Computed properties of BaCa2F6 (Immm)

The starting structure is that of CaF2 (Fm-3m), with 1/3 of the Ca replaced by Ba in one ordered arrangement.

How was it computed?
We optimised the atoms and lattice with plane-wave PBE in Quantum ESPRESSO, keeping the symmetry. We then ran the hybrid HSE06@PBE (GPAW) on the result. For comparison we relaxed it with the machine-learned potential PET-MAD-S 1.6.

Computing times, on virtual CPUs of a shared server
Method | k-points | One run
PBE (Quantum ESPRESSO) | 6×6×6 | 96 s on 4 CPUs
HSE06@PBE (GPAW) | 4×4×4 | not given
PET-MAD-S 1.6 | n/a | under 1 s on 1 CPU
One run is the wall time to compute the 9-atom cell from scratch, at fixed geometry with those k-points, plus any analysis of its bands, orbitals and charges, which differs between methods.

Where are the atoms?
The crystal is orthorhombic (Immm). Its primitive cell in extended XYZ format, in Å:
9
Lattice="-4.1063 0 0 0 5.8269 0 2.0532 -2.9134 -6.0465" pbc="T T T"
F -2.053 1.623 0
F -2.053 -1.369 -3.895
F 0 4.282 -2.152
F -2.053 4.204 0
F -2.053 1.369 -3.895
F 0 1.545 -2.152
Ca -2.053 2.913 -2.06
Ca 0 0 -3.987
Ba 0 0 0

Ba has 8 F at 2.62 to 2.65 Å; Ca has 8 F at 2.40 to 2.47 Å.

What does the calculation predict?
Band gap (eV): PBE gives 6.76, HSE06@PBE gives 8.77
Formation energy (eV/atom): PBE gives −3.863, PET-MAD-S 1.6 gives −4.198
Volume per atom (Å³): PBE gives 16.07, PET-MAD-S 1.6 gives 15.49
Bulk modulus (GPa): PET-MAD-S 1.6 gives 75
Harmonic-mean electron mass (m_e): PBE gives 0.535
Shear modulus (GPa): PET-MAD-S 1.6 gives 30
Debye temperature from elasticity (K): PET-MAD-S 1.6 gives 372
Highest TO phonon at Γ (cm⁻¹): PET-MAD-S 1.6 gives 367

In PBE the gap is indirect; the valence edge is mainly F p.

What is known of its stability?
At 0 K, PBE in the program GPAW finds no imaginary vibration at the zone centre.